Relaxed structures: Ni2SSe

Films of Ni2SSe with (11-20) faces were cut to different thicknesses. Each has the bulk's composition, and bare surfaces. The in-plane lattice was held at the bulk's, and all atoms relaxed.

Ni2SSe (P-6m2), relaxed in PBE (VASP):
{"group": "P-6m2", "cell": {"a": 3.57, "c": 5.241}, "sites": [["Ni", "2i", "2/3", "1/3", 0.2398], ["S", "1a", 0, 0, 0], ["Se", "1d", "1/3", "2/3", 0.5]]}

The (11-20) surface of Ni2SSe (P-6m2), 3.6 Å film, relaxed in PBE (VASP):
8
Lattice="5.2405 0 0 0 6.1826 0 0 0 14.7847" pbc="T T F"
Se 2.62 0.515 6.166
S 0 3.606 6.469
Ni 1.281 2.061 7.393
Ni 3.959 2.061 7.393
Ni 1.281 5.152 7.392
Ni 3.959 5.152 7.392
S 0 0.515 8.315
Se 2.62 3.607 8.619

The (11-20) surface of Ni2SSe (P-6m2), 5.4 Å film, relaxed in PBE (VASP):
12
Lattice="5.2405 0 0 0 6.1826 0 0 0 16.5695" pbc="T T F"
Se 2.62 0.883 6.425
S 0 3.298 6.551
Ni 1.257 5.159 6.804
Ni 3.984 5.159 6.804
S 0 0.11 8.285
Ni 1.267 2.011 8.285
Ni 3.973 2.011 8.285
Se 2.62 3.964 8.285
Ni 1.257 5.159 9.765
Ni 3.984 5.159 9.765
S 0 3.298 10.018
Se 2.62 0.883 10.144

The (11-20) surface of Ni2SSe (P-6m2), 7.1 Å film, relaxed in PBE (VASP):
16
Lattice="5.2405 0 0 0 6.1826 0 0 0 18.3542" pbc="T T F"
Se 2.62 0.516 5.36
S 0 3.606 5.666
Ni 1.282 2.062 6.59
Ni 3.958 2.062 6.59
Ni 1.282 5.151 6.589
Ni 3.958 5.151 6.589
S 0 0.515 7.516
Se 2.62 3.607 7.829
Se 2.62 0.516 10.526
S 0 3.606 10.838
Ni 1.282 2.06 11.765
Ni 3.958 2.06 11.765
Ni 1.282 5.153 11.764
Ni 3.958 5.153 11.764
S 0 0.515 12.688
Se 2.62 3.607 12.994
